Relaxed structures: W2SSe3

The S and Se atoms of W2SSe3 were arranged in different patterns on the sites that they share. All patterns used one cell of 12 atoms with 8 of these sites, and the atoms and the lattice relaxed.

W2SSe3 (P-6m2), relaxed in PBE+D3(BJ) (GPAW):
{"group": "P-6m2", "cell": {"a": 3.245, "c": 25.23}, "sites": [["S", "2g", 0, 0, 0.3155], ["Se", "2g", 0, 0, 0.1872], ["Se", "2i", "2/3", "1/3", 0.0673], ["Se", "2i", "2/3", "1/3", 0.4327], ["W", "1a", 0, 0, 0], ["W", "1b", 0, 0, 0.5], ["W", "2i", "2/3", "1/3", 0.2548]]}

W2SSe3 (P-3m1), P-3m1 order with 20% unlike pairs, relaxed in PBE+D3(BJ) (GPAW):
{"group": "P-3m1", "cell": {"a": 3.245, "c": 25.23}, "sites": [["S", "2d", "1/3", "2/3", 0.8115], ["Se", "2d", "1/3", "2/3", 0.3057], ["Se", "2d", "1/3", "2/3", 0.4403], ["Se", "2d", "1/3", "2/3", 0.9399], ["W", "2d", "1/3", "2/3", 0.1278], ["W", "2d", "1/3", "2/3", 0.627]]}

W2SSe3 (P-3m1), P-3m1 order with 5% unlike pairs, relaxed in PBE+D3(BJ) (GPAW):
{"group": "P-3m1", "cell": {"a": 3.245, "c": 25.239}, "sites": [["S", "2d", "1/3", "2/3", 0.5576], ["Se", "2d", "1/3", "2/3", 0.0598], ["Se", "2d", "1/3", "2/3", 0.1943], ["Se", "2d", "1/3", "2/3", 0.6859], ["W", "2d", "1/3", "2/3", 0.3817], ["W", "2d", "1/3", "2/3", 0.873]]}
